W2S5O (I4/mmm)

W2S5O was derived from WO3 (Pm-3m) by replacing 83.3% of the O by S in an ordered pattern.

VASP relaxed the cell in r2SCAN, with PBE PAW potentials (O, S, W_sv), a 520 eV cutoff, Gaussian smearing of 0.1 eV. A copy was also relaxed with the machine-learned potential PET-OMAD-S.

Computing times, on virtual CPUs of a shared Intel Xeon server
Method | k-points | One run
r2SCAN (VASP) | 9×9×9 | not given
r2SCAN (GPAW) | 9×9×9 | 11 min on 8 CPUs
SCAN (VASP) | 9×9×9 | not given
PET-OMAD-S | n/a | under 1 s on 1 CPU
One run is the wall time to compute the 8-atom cell from scratch, at fixed geometry with those k-points, plus any analysis of its bands, orbitals and charges, which differs between methods.

A machine-learned potential finds that this structure, once disturbed, distorts and gains at least 249 meV per atom. The formation energy's elemental references include the S8 molecule.

Property | Method and value
Formation energy (eV/atom) | r2SCAN gives −0.369
Volume per atom (Å³) | r2SCAN gives 22.95, PET-OMAD-S gives 22.65
Bulk modulus (GPa) | PET-OMAD-S gives 117
Shear modulus (GPa) | PET-OMAD-S gives 42

It has no band gap in r2SCAN. Local-orbital LDA in the program SIESTA disagrees on the formation energy, giving −0.600 eV/atom.

At 0 K, local-orbital LDA in the program SIESTA finds it unstable, with imaginary vibration at the zone centre (down to 79i cm⁻¹).

Tetragonal, I4/mmm (No. 139), with a = 6.620 Å, c = 8.378 Å
S 8f (1/4, 1/4, 1/4), 2b (0, 0, 1/2)
O 2a (0, 0, 0)
W 4e (0, 0, 0.229)

W has 1 O at 1.92 and 5 S at 2.27 to 2.35 Å.